Relaxed structures: NbSnS4

In a sheet of NbSnS4, every S atom was replaced by Se or Te. Each began in the structure of NbSnS4, and the atoms and the in-plane lattice relaxed within its symmetry.

A sheet of NbSnS4, unstable to distortion according to a learned potential, relaxed in PBE (VASP):
6
Lattice="6.5034 0 0 0 3.5693 0 0 0 15.9099" pbc="T T F"
S 1.977 0 6.48
S 5.598 1.785 6.578
Sn 3.291 1.785 7.761
Nb 6.501 0 8.152
S 4.468 0 9.364
S 1.132 1.785 9.42

A sheet of NbSnSe4, unstable to distortion according to a learned potential, relaxed in PBE (VASP):
6
Lattice="6.8127 0 0 0 3.701 0 0 0 16.1316" pbc="T T F"
Se 2.019 0 6.472
Se 5.894 1.85 6.59
Sn 3.456 1.85 7.825
Nb 6.807 0 8.309
Se 4.68 0 9.591
Se 1.204 1.85 9.656

A sheet of NbSnTe4, relaxed in PBE (VASP):
6
Lattice="7.4436 0 0 0 3.7749 0 0 0 16.3996" pbc="T T F"
Te 2.136 0 6.436
Te 6.364 1.887 6.521
Sn 3.799 1.887 8.045
Nb 0.031 0 8.355
Te 5.207 0 9.923
Te 1.308 1.887 9.97

A sheet of NbSnSe4, held on the lattice of NbSnS4, relaxed in PBE (VASP):
6
Lattice="6.5032 0 0 0 3.5696 0 0 0 15.9099" pbc="T T F"
Se 2.037 0 6.321
Se 5.517 1.785 6.354
Sn 3.286 1.785 7.948
Nb 0.033 0 7.97
Se 4.525 0 9.593
Se 1.066 1.785 9.57
